Crystal record: Mn2PtPdNi4 (Pmmm)

This crystal was derived from Fe2PtPdNi4 (Pmmm; itself made from Ni3Fe by substitution) by replacing Fe by Mn.

VASP relaxed the cell in PBEsol, with PBE PAW potentials (Mn_pv, Ni, Pd, Pt), a 500 eV cutoff, Gaussian smearing of 0.1 eV. That geometry also served for r2SCAN (VASP). A copy was also relaxed with the machine-learned potential MACE-MPA-0.

Computing times, on virtual CPUs of a shared server
Method | k-points | One run
PBEsol (VASP) | 10×10×5 | 2.4 min on 8 CPUs
r2SCAN (VASP) | 10×10×5 | 6.3 min on 16 CPUs
MACE-MPA-0 | n/a | under 1 s on 1 CPU
One run is the wall time to compute the 8-atom cell from scratch, at fixed geometry with those k-points, plus any analysis of its bands, orbitals and charges, which differs between methods.

The density of states is a broadened average over interpolated bands, and can be 20% or more from the value at the Fermi level itself. The formation energy's elemental references include antiferromagnetic fcc Mn. The spins were started parallel, and another order may lie lower.

data_Mn2PtPdNi4
_symmetry_space_group_name_H-M 'Pmmm'
_symmetry_Int_Tables_number 47
_cell_length_a 3.625
_cell_length_b 3.653
_cell_length_c 7.279
_cell_angle_alpha 90
_cell_angle_beta 90
_cell_angle_gamma 90
loop_
_atom_site_label
_atom_site_fract_x
_atom_site_fract_y
_atom_site_fract_z
Mn1 0 0 0.2493
Ni1 0.5 0 0
Ni2 0.5 0.5 0.25
Ni3 0 0.5 0.5
Pd1 0 0.5 0
Pt1 0.5 0 0.5

At 0 K, MACE-MPA-0 finds no imaginary vibration in a supercell of 32 atoms.

Property | PBEsol | MACE-MPA-0 | r2SCAN
Formation energy (eV/atom) | −0.142 | −0.181 | n/a
Spin moment per atom (μB) | 1.15 | n/a | 1.35
Volume per atom (Å³) | 12.05 | 12.80 | n/a
Bulk modulus (GPa) | n/a | 180 | n/a
Density of states at E_F (states/eV per atom) | 1.02 | n/a | 0.50

It has no band gap in PBEsol, and the states at the Fermi level are mainly Ni d and Mn d.